Relaxed structures: BiOCl

Sheets with different numbers of (001) layers were taken from layered BiOCl, stacked as in the bulk. Each sheet stands free in vacuum, and its atoms and in-plane lattice relaxed.

BiOCl (P4/nmm), relaxed in LDA (CP2K):
{"group": "P4/nmm", "origin": 2, "cell": {"a": 3.881, "c": 7.179}, "sites": [["Bi", "2c", 0.25, 0.25, 0.8239], ["Cl", "2c", 0.25, 0.25, 0.3575], ["O", "2a", 0.25, 0.75, 0]]}

A sheet of BiOCl (P4/nmm), 1 layer, relaxed in r2SCAN+D3(BJ) (VASP):
6
Lattice="3.8545 0 0 0 3.8545 0 0 0 18.2008" pbc="T T F"
Cl 1.927 0 6.436
Bi 0 1.927 7.828
O 0 0 9.1
O 1.927 1.927 9.1
Bi 1.927 0 10.373
Cl 0 1.927 11.765

A sheet of BiOCl (P4/nmm), 1 layer, relaxed in rev-vdW-DF2 (VASP):
6
Lattice="3.8709 0 0 0 3.8709 0 0 0 18.2008" pbc="T T F"
Cl 1.935 0 6.424
Bi 0 1.935 7.816
O 0 0 9.1
O 1.935 1.935 9.1
Bi 1.935 0 10.385
Cl 0 1.935 11.777

A sheet of BiOCl (P4/nmm), 1 layer, relaxed in LDA (CP2K):
6
Lattice="3.839 0 0 0 3.839 0 0 0 18.2008" pbc="T T F"
Cl 1.92 0 6.476
Bi 0 1.92 7.823
O 0 0 9.1
O 1.92 1.92 9.1
Bi 1.92 0 10.377
Cl 0 1.92 11.725

A sheet of BiOCl (P4/nmm), 2 layers, relaxed in r2SCAN+D3(BJ) (VASP):
12
Lattice="3.8703 0 0 0 3.8703 0 0 0 25.5648" pbc="T T F"
Cl 1.935 0 6.407
Bi 0 1.935 7.791
O 0 0 9.057
O 1.935 1.935 9.057
Bi 1.935 0 10.324
Cl 0 1.935 11.668
Cl 1.935 0 13.897
Bi 0 1.935 15.241
O 0 0 16.508
O 1.935 1.935 16.508
Bi 1.935 0 17.774
Cl 0 1.935 19.158

A sheet of BiOCl (P4/nmm), 2 layers, relaxed in rev-vdW-DF2 (VASP):
12
Lattice="3.8897 0 0 0 3.8897 0 0 0 25.5648" pbc="T T F"
Cl 1.945 0 6.397
Bi 0 1.945 7.78
O 0 0 9.058
O 1.945 1.945 9.058
Bi 1.945 0 10.336
Cl 0 1.945 11.682
Cl 1.945 0 13.883
Bi 0 1.945 15.228
O 0 0 16.507
O 1.945 1.945 16.507
Bi 1.945 0 17.785
Cl 0 1.945 19.167

A sheet of BiOCl (P4/nmm), 2 layers, relaxed in LDA (CP2K):
12
Lattice="3.8583 0 0 0 3.8583 0 0 0 25.5648" pbc="T T F"
Cl 1.929 0 6.557
Bi 0 1.929 7.894
O 0 0 9.165
O 1.929 1.929 9.165
Bi 1.929 0 10.436
Cl 0 1.929 11.751
Cl 1.929 0 13.814
Bi 0 1.929 15.129
O 0 0 16.4
O 1.929 1.929 16.4
Bi 1.929 0 17.671
Cl 0 1.929 19.007
